Relaxed structures: Na2TlAs

Films of Na2TlAs with (010) faces were cut to different thicknesses. Each has the bulk's composition, and bare surfaces. Indices refer to the conventional cell of the ordered crystal (P21/m). The in-plane lattice was held at the bulk's, and all atoms relaxed.

Na2TlAs (P21/m), relaxed in PBEsol:
{"group": "P2_1/m", "cell": {"a": 6.351, "b": 4.532, "c": 7.726, "beta": 113.49}, "sites": [["As", "2e", 0.3643, 0.25, 0.1935], ["Na", "2e", 0.1389, 0.75, 0.9295], ["Na", "2e", 0.2596, 0.75, 0.4178], ["Tl", "2e", 0.3245, 0.25, 0.7559]]}

Na2TlAs (P21/m), relaxed in r2SCAN+D4:
{"group": "P2_1/m", "cell": {"a": 6.321, "b": 4.505, "c": 7.838, "beta": 113.72}, "sites": [["As", "2e", 0.1686, 0.75, 0.8034], ["Na", "2e", 0.1535, 0.75, 0.4151], ["Na", "2e", 0.2108, 0.25, 0.066], ["Tl", "2e", 0.4329, 0.25, 0.7494]]}

The (010) surface of Na2TlAs (P21/m), 4.5 Å film, relaxed in HSE06:
8
Lattice="8.0763 -0.0746 0 -2.6995 5.8782 0 0 0 15.2662" pbc="T T F"
Na -2.128 5.463 6.099
Tl 5.83 1.54 6.5
Na 2.467 4.183 6.576
As 0.524 2.204 7.161
As 4.853 3.6 8.105
Na 2.91 1.621 8.691
Tl -0.453 4.263 8.766
Na 7.504 0.34 9.167

The (010) surface of Na2TlAs (P21/m), 4.5 Å film, relaxed in PBEsol:
8
Lattice="7.7264 -0.0011 0 -2.531 5.8248 0 0 0 15.2662" pbc="T T F"
Na -1.761 5.314 6.145
Tl 5.459 1.579 6.482
Na 2.402 4.196 6.544
As 0.495 2.162 7.061
As 4.7 3.661 8.205
Na 2.794 1.628 8.722
Tl -0.263 4.245 8.785
Na 6.956 0.51 9.121

The (010) surface of Na2TlAs (P21/m), 4.5 Å film, relaxed in r2SCAN:
8
Lattice="7.9189 0.0007 0 -2.5927 5.8117 0 0 0 15.2662" pbc="T T F"
Na -1.872 5.328 6.139
Tl 5.666 1.567 6.465
Na 2.475 4.164 6.542
As 0.517 2.187 7.091
As 4.809 3.625 8.175
Na 2.851 1.649 8.724
Tl -0.34 4.246 8.802
Na 7.198 0.484 9.128

The (010) surface of Na2TlAs (P21/m), 4.5 Å film, relaxed in r2SCAN+D4:
8
Lattice="7.8447 0.011 0 -2.5608 5.7788 0 0 0 15.2662" pbc="T T F"
Na -1.762 5.271 6.162
Tl 5.579 1.568 6.435
Na 2.486 4.121 6.5
As 0.505 2.178 7.068
As 4.779 3.611 8.198
Na 2.798 1.669 8.766
Tl -0.295 4.222 8.832
Na 7.046 0.519 9.105

The (010) surface of Na2TlAs (P21/m), 6.8 Å film, relaxed in HSE06:
12
Lattice="8.0763 -0.0746 0 -2.6995 5.8782 0 0 0 17.5324" pbc="T T F"
Na -1.516 5.263 6.245
Tl 5.543 1.88 6.373
As 0.236 2.317 6.501
Na 2.609 4.02 6.626
Na 7.385 0.563 8.766
Na 2.537 1.504 8.766
As 4.692 3.543 8.766
Tl -0.092 3.986 8.766
Na 2.609 4.02 10.906
As 0.236 2.317 11.031
Tl 5.543 1.88 11.159
Na -1.516 5.263 11.287

The (010) surface of Na2TlAs (P21/m), 6.8 Å film, relaxed in PBEsol:
12
Lattice="7.7264 -0.0011 0 -2.531 5.8248 0 0 0 17.5324" pbc="T T F"
Na -1.347 5.186 6.203
Tl 5.237 1.942 6.375
As 0.266 2.27 6.496
Na 2.528 4.099 6.626
Na 6.972 0.649 8.766
Na 2.49 1.48 8.766
As 4.568 3.579 8.766
Tl -0.036 3.929 8.766
Na 2.528 4.099 10.907
As 0.266 2.27 11.037
Tl 5.237 1.942 11.157
Na -1.347 5.186 11.329

The (010) surface of Na2TlAs (P21/m), 6.8 Å film, relaxed in r2SCAN:
12
Lattice="7.9189 0.0007 0 -2.5927 5.8117 0 0 0 17.5324" pbc="T T F"
Na -1.399 5.175 6.203
Tl 5.419 1.912 6.37
As 0.264 2.287 6.501
Na 2.589 4.046 6.605
Na 7.204 0.651 8.766
Na 2.507 1.518 8.766
As 4.637 3.571 8.766
Tl -0.043 3.98 8.766
Na 2.589 4.046 10.927
As 0.264 2.287 11.032
Tl 5.419 1.912 11.162
Na -1.399 5.175 11.33

The (010) surface of Na2TlAs (P21/m), 6.8 Å film, relaxed in r2SCAN+D4:
12
Lattice="7.8447 0.011 0 -2.5608 5.7788 0 0 0 17.5324" pbc="T T F"
Na -1.351 5.148 6.173
Tl 5.352 1.897 6.371
As 0.265 2.273 6.498
Na 2.57 4.044 6.602
Na 7.136 0.655 8.766
Na 2.481 1.512 8.766
As 4.598 3.554 8.766
Tl -0.048 3.968 8.766
Na 2.57 4.044 10.931
As 0.265 2.273 11.035
Tl 5.352 1.897 11.161
Na -1.351 5.148 11.36

The (010) surface of Na2TlAs (P21/m), 9.1 Å film, relaxed in HSE06:
16
Lattice="8.0763 -0.0746 0 -2.6995 5.8782 0 0 0 19.7987" pbc="T T F"
Tl 5.674 1.734 6.422
Na -1.574 5.231 6.447
Na 2.654 4.025 6.548
As 0.39 2.261 6.643
As 4.768 3.641 8.583
Na 2.609 1.554 8.843
Na 7.308 0.69 8.892
Tl 0.086 3.993 8.865
Tl 5.291 1.81 10.933
Na -1.931 5.114 10.906
Na 2.768 4.249 10.955
As 0.609 2.162 11.216
As 4.987 3.543 13.155
Na 2.723 1.778 13.251
Na 6.951 0.572 13.352
Tl -0.298 4.07 13.377

The (010) surface of Na2TlAs (P21/m), 9.1 Å film, relaxed in PBEsol:
16
Lattice="7.7264 -0.0011 0 -2.531 5.8248 0 0 0 19.7987" pbc="T T F"
Na -1.36 5.139 6.338
Tl 5.344 1.782 6.417
As 0.395 2.195 6.58
Na 2.569 4.075 6.566
As 4.641 3.67 8.626
Na 6.945 0.75 8.85
Na 2.579 1.511 8.823
Tl 0.122 3.947 8.818
Na -1.749 5.074 10.949
Tl 5.073 1.877 10.98
Na 2.616 4.313 10.975
As 0.555 2.154 11.172
Na 2.626 1.748 13.232
As 4.8 3.629 13.219
Tl -0.149 4.041 13.381
Na 6.555 0.685 13.461

The (010) surface of Na2TlAs (P21/m), 9.1 Å film, relaxed in r2SCAN:
16
Lattice="7.9189 0.0007 0 -2.5927 5.8117 0 0 0 19.7987" pbc="T T F"
Tl 5.545 1.743 6.421
Na -1.443 5.117 6.399
Na 2.633 4.044 6.529
As 0.409 2.223 6.615
As 4.715 3.671 8.597
Na 2.608 1.545 8.825
Tl 0.154 3.98 8.847
Na 7.154 0.782 8.883
Na -1.827 5.03 10.916
Tl 5.172 1.832 10.952
Na 2.718 4.268 10.974
As 0.611 2.141 11.202
As 4.917 3.589 13.184
Na 2.693 1.768 13.27
Na 6.769 0.695 13.4
Tl -0.219 4.07 13.378

The (010) surface of Na2TlAs (P21/m), 9.1 Å film, relaxed in r2SCAN+D4:
16
Lattice="7.8447 0.011 0 -2.5608 5.7788 0 0 0 19.7987" pbc="T T F"
Tl 5.474 1.731 6.423
Na -1.399 5.083 6.372
Na 2.618 4.037 6.519
As 0.408 2.209 6.602
As 4.681 3.658 8.603
Na 2.592 1.533 8.818
Tl 0.166 3.968 8.838
Na 7.083 0.79 8.876
Na -1.799 4.999 10.923
Tl 5.118 1.821 10.96
Na 2.692 4.256 10.98
As 0.603 2.132 11.196
As 4.876 3.58 13.196
Na 2.666 1.753 13.28
Na 6.683 0.707 13.427
Tl -0.19 4.059 13.375

The (010) surface of Na2TlAs (P21/m), 11.3 Å film, relaxed in HSE06:
20
Lattice="8.0763 -0.0746 0 -2.6995 5.8782 0 0 0 22.0649" pbc="T T F"
Tl 5.61 1.848 6.31
Na -1.602 5.258 6.405
Na 2.658 3.956 6.512
As 0.311 2.279 6.564
As 4.704 3.626 8.645
Na 7.229 0.665 8.82
Na 2.564 1.549 8.819
Tl 0.079 4.015 8.776
Tl 5.304 1.87 11.032
As 0.459 2.222 11.032
Na 2.74 4.244 11.032
Na -1.838 5.044 11.032
Na 7.229 0.665 13.245
Na 2.564 1.549 13.246
Tl 0.079 4.015 13.289
As 4.704 3.626 13.42
As 0.311 2.279 15.5
Na 2.658 3.956 15.553
Na -1.602 5.258 15.66
Tl 5.61 1.848 15.755

The (010) surface of Na2TlAs (P21/m), 11.3 Å film, relaxed in PBEsol:
20
Lattice="7.7264 -0.0011 0 -2.531 5.8248 0 0 0 22.0649" pbc="T T F"
Tl 5.279 1.915 6.309
Na -1.4 5.176 6.293
As 0.333 2.233 6.528
Na 2.567 4.059 6.492
As 4.576 3.659 8.639
Tl 0.122 3.962 8.746
Na 6.851 0.733 8.773
Na 2.529 1.517 8.777
Tl 5.071 1.936 11.032
As 0.43 2.183 11.032
Na 2.59 4.295 11.032
Na -1.66 5.004 11.032
Na 6.851 0.733 13.292
Na 2.529 1.517 13.288
Tl 0.122 3.962 13.319
As 4.576 3.659 13.426
As 0.333 2.233 15.537
Na 2.567 4.059 15.573
Tl 5.279 1.915 15.756
Na -1.4 5.176 15.772

The (010) surface of Na2TlAs (P21/m), 11.3 Å film, relaxed in r2SCAN:
20
Lattice="7.9189 0.0007 0 -2.5927 5.8117 0 0 0 22.0649" pbc="T T F"
Tl 5.475 1.874 6.309
Na -1.475 5.157 6.353
As 0.331 2.253 6.548
Na 2.636 3.988 6.48
As 4.647 3.663 8.646
Na 7.062 0.762 8.808
Na 2.554 1.549 8.799
Tl 0.145 4.005 8.764
Tl 5.184 1.893 11.032
As 0.472 2.19 11.032
Na 2.685 4.269 11.032
Na -1.735 4.958 11.032
Na 7.062 0.762 13.257
Na 2.554 1.549 13.266
Tl 0.145 4.005 13.3
As 4.647 3.663 13.419
As 0.331 2.253 15.517
Na 2.636 3.988 15.585
Na -1.475 5.157 15.712
Tl 5.475 1.874 15.756

The (010) surface of Na2TlAs (P21/m), 11.3 Å film, relaxed in r2SCAN+D4:
20
Lattice="7.8447 0.011 0 -2.5608 5.7788 0 0 0 22.0649" pbc="T T F"
Tl 5.404 1.857 6.32
Na -1.431 5.122 6.326
As 0.332 2.241 6.542
Na 2.615 3.996 6.474
As 4.612 3.65 8.649
Na 6.995 0.77 8.803
Na 2.537 1.539 8.79
Tl 0.152 3.991 8.763
Tl 5.126 1.877 11.032
As 0.468 2.175 11.032
Na 2.656 4.258 11.032
Na -1.707 4.928 11.032
Na 6.995 0.77 13.261
Na 2.537 1.539 13.275
Tl 0.152 3.991 13.302
As 4.612 3.65 13.416
As 0.332 2.241 15.523
Na 2.615 3.996 15.59
Tl 5.404 1.857 15.745
Na -1.431 5.122 15.739
